Ta4Nb2C2N (P1)

This crystal was modelled from Ta4Nb2N3 (Cm; itself made from Ta2N by substitution) by replacing 66.7% of the N by C in an ordered pattern.

Method
The geometry is from PBEsol (VASP, 520 eV cutoff). Values from the machine-learned potential MACE-MPA-0 follow a separate relaxation.

Computing times, on virtual CPUs of a shared server
Method | k-points | One run
PBEsol (VASP) | 7×7×7 | 3 min on 6 CPUs
r2SCAN (VASP) | 7×7×7 | 2.3 min on 16 CPUs
MACE-MPA-0 | n/a | under 1 s on 1 CPU
One run is the wall time to compute the 9-atom cell from scratch, at fixed geometry with those k-points, plus any analysis of its bands, orbitals and charges, which differs between methods.

The density of states is a broadened average over interpolated bands, and can be 20% or more from the value at the Fermi level itself. The formation energy's elemental references include diamond-cubic C.

Properties
Method | Formation energy (eV/atom) | Volume per atom (Å³) | Bulk modulus (GPa) | Density of states within 0.4 eV of E_F (states/eV per atom)
PBEsol | −0.775 | 13.47 | n/a | 0.35
MACE-MPA-0 | −0.657 | 13.90 | 272 | n/a

It has no band gap in PBEsol, and the states at the Fermi level are mainly Ta d and Nb d.

Stability
At 0 K, MACE-MPA-0 finds no imaginary vibration in a supercell of 72 atoms. Its PBEsol energy of mixing from Ta4Nb2N3 and Ta4Nb2C3 in the Cm structure is −15 meV/atom.

Structure
Triclinic, P1 (No. 1), with a = 4.913 Å, b = 5.334 Å, c = 5.337 Å, α = 119.9°, β = 90.1°, γ = 90.0°
C (0.500, 0.666, 0.334), (0.000, 0.001, 0.001)
N (0.502, 0.334, 0.665)
Nb (0.249, 0.002, 0.664), (0.249, 0.662, 0.998)
Ta (0.248, 0.336, 0.338), (0.750, 0.001, 0.336), (0.753, 0.663, 0.664), (0.749, 0.335, 0.999)